Relaxed structures: Cs5F4Cl

In Cs5F4Cl, every Cl atom was replaced by Br or I. Each began in the structure of Cs5F4Cl, and the atoms and the lattice relaxed within its symmetry.

Cs5F4Cl (C2/m), relaxed in r2SCAN+D4 (our DFT code):
{"group": "C2/m", "cell": {"a": 14.437, "b": 4.341, "c": 10.871, "beta": 119.35}, "sites": [["Cl", "2c", 0, 0, 0.5], ["Cs", "2a", 0, 0, 0], ["Cs", "4i", 0.1145, 0.5, 0.378], ["Cs", "4i", 0.2079, 0, 0.8222], ["F", "4i", 0.0924, 0.5, 0.8987], ["F", "4i", 0.2021, 0, 0.2837]]}

Cs5F4Cl (C2/m), relaxed in AM05 (SIESTA):
{"group": "C2/m", "cell": {"a": 14.444, "b": 4.345, "c": 10.942, "beta": 118.88}, "sites": [["Cl", "2c", 0, 0, 0.5], ["Cs", "2a", 0, 0, 0], ["Cs", "4i", 0.1083, 0.5, 0.3722], ["Cs", "4i", 0.2086, 0, 0.8193], ["F", "4i", 0.0966, 0.5, 0.9027], ["F", "4i", 0.1939, 0, 0.2779]]}

Cs5F4Br (C2/m), relaxed in PBEsol (our DFT code):
{"group": "C2/m", "cell": {"a": 14.149, "b": 4.303, "c": 11.458, "beta": 116.92}, "sites": [["Br", "2c", 0, 0, 0.5], ["Cs", "2a", 0, 0, 0], ["Cs", "4i", 0.1004, 0.5, 0.3429], ["Cs", "4i", 0.2087, 0, 0.826], ["F", "4i", 0.0983, 0.5, 0.9048], ["F", "4i", 0.1834, 0, 0.251]]}

Cs5F4Br (C2/m), relaxed in r2SCAN (our DFT code):
{"group": "C2/m", "cell": {"a": 14.238, "b": 4.359, "c": 11.558, "beta": 117.59}, "sites": [["Br", "2c", 0, 0, 0.5], ["Cs", "2a", 0, 0, 0], ["Cs", "4i", 0.1064, 0.5, 0.348], ["Cs", "4i", 0.2081, 0, 0.8279], ["F", "4i", 0.0959, 0.5, 0.9035], ["F", "4i", 0.1876, 0, 0.2546]]}

Cs5F4Br (C2/m), relaxed in AM05 (SIESTA):
{"group": "C2/m", "cell": {"a": 14.365, "b": 4.34, "c": 11.444, "beta": 117.32}, "sites": [["Br", "2c", 0, 0, 0.5], ["Cs", "2a", 0, 0, 0], ["Cs", "4i", 0.1016, 0.5, 0.3472], ["Cs", "4i", 0.2096, 0, 0.8246], ["F", "4i", 0.0984, 0.5, 0.9048], ["F", "4i", 0.1833, 0, 0.2544]]}

Cs5F4I (C2/m), relaxed in PBEsol (our DFT code):
{"group": "C2/m", "cell": {"a": 13.934, "b": 4.321, "c": 12.229, "beta": 115.57}, "sites": [["Cs", "2a", 0, 0, 0], ["Cs", "4i", 0.0993, 0.5, 0.3207], ["Cs", "4i", 0.2086, 0, 0.8356], ["F", "4i", 0.0995, 0.5, 0.909], ["F", "4i", 0.1775, 0, 0.2295], ["I", "2c", 0, 0, 0.5]]}

Cs5F4I (C2/m), relaxed in r2SCAN (our DFT code):
{"group": "C2/m", "cell": {"a": 13.882, "b": 4.387, "c": 12.472, "beta": 116.17}, "sites": [["Cs", "2a", 0, 0, 0], ["Cs", "4i", 0.1053, 0.5, 0.3229], ["Cs", "4i", 0.2074, 0, 0.838], ["F", "4i", 0.0977, 0.5, 0.9089], ["F", "4i", 0.1805, 0, 0.23], ["I", "2c", 0, 0, 0.5]]}

Cs5F4I (C2/m), relaxed in r2SCAN+D4 (our DFT code):
{"group": "C2/m", "cell": {"a": 13.755, "b": 4.381, "c": 12.448, "beta": 116.64}, "sites": [["Cs", "2a", 0, 0, 0], ["Cs", "4i", 0.109, 0.5, 0.3262], ["Cs", "4i", 0.2065, 0, 0.838], ["F", "4i", 0.0963, 0.5, 0.9079], ["F", "4i", 0.1827, 0, 0.232], ["I", "2c", 0, 0, 0.5]]}

Cs5F4I (C2/m), relaxed in AM05 (SIESTA):
{"group": "C2/m", "cell": {"a": 14.082, "b": 4.342, "c": 12.35, "beta": 115.27}, "sites": [["Cs", "2a", 0, 0, 0], ["Cs", "4i", 0.0987, 0.5, 0.32], ["Cs", "4i", 0.2091, 0, 0.8351], ["F", "4i", 0.0999, 0.5, 0.9084], ["F", "4i", 0.1748, 0, 0.2271], ["I", "2c", 0, 0, 0.5]]}
